Trigonal TaSi3Ge4 from first principles

This crystal was built from SnSi3Ge4 (R3m; itself made from SiGe by substitution) by replacing Sn by Ta.

How was it computed?
Structure relaxed by r2SCAN in our DFT code. Relaxed separately: the hybrid HSE06 (our DFT code) and the machine-learned potential PET-OMAD-S.

Computing times, on virtual CPUs of a shared AMD EPYC server
Method | k-points | One run
r2SCAN (our DFT code) | 11×11×11 | 3.2 min on 1 CPU
rSCAN (VASP) | 11×11×11 | not given
mBEEF (VASP) | 11×11×11 | not given
HSE06 (our DFT code) | 10×10×10 | 81 s on 16 CPUs
PET-OMAD-S | n/a | under 1 s on 1 CPU
One run is the wall time to compute the 8-atom cell from scratch, at fixed geometry with those k-points, plus any analysis of its bands, orbitals and charges, which differs between methods.

A machine-learned potential finds that this structure, once disturbed, distorts and gains at least 177 meV per atom. HSE06 tends to make a metal's bands too wide and its moments too large, so a GGA is often nearer to measurement. The density of states is a broadened average over interpolated bands, and can be 20% or more from the value at the Fermi level itself.

Where are the atoms?
The crystal is trigonal (R3m). Its primitive cell in POSCAR format:
TaSi3Ge4
1.0
-3.907 0 0
1.9535 -3.3836 0
1.9535 1.1279 13.4116
Si Ge Ta
3 4 1
Direct
0.9935 0.9967 0.9902
0.5012 0.2506 0.7517
0.0079 0.5039 0.5118
0.6207 0.3104 0.9311
0.128 0.564 0.692
0.6321 0.816 0.4481
0.1135 0.0567 0.1702
0.5032 0.7516 0.2548

What does the calculation predict?
Property | Method and value
Formation energy (eV/atom) | r2SCAN gives 0.323, HSE06 gives 0.354, PET-OMAD-S gives 0.307
Volume per atom (Å³) | r2SCAN gives 22.16, HSE06 gives 22.22, PET-OMAD-S gives 21.77
Bulk modulus (GPa) | PET-OMAD-S gives 79
Density of states at E_F (states/eV per atom) | r2SCAN gives 0.50, HSE06 gives 0.37
Highest phonon at Γ (cm⁻¹) | r2SCAN gives 403, PET-OMAD-S gives 396

It has no band gap in r2SCAN, and the states at the Fermi level are mainly Ta d. It has none in HSE06 either.

What is known of its stability?
At 0 K, r2SCAN finds a vibration that is very soft or unstable. In r2SCAN it is unstable against its elements.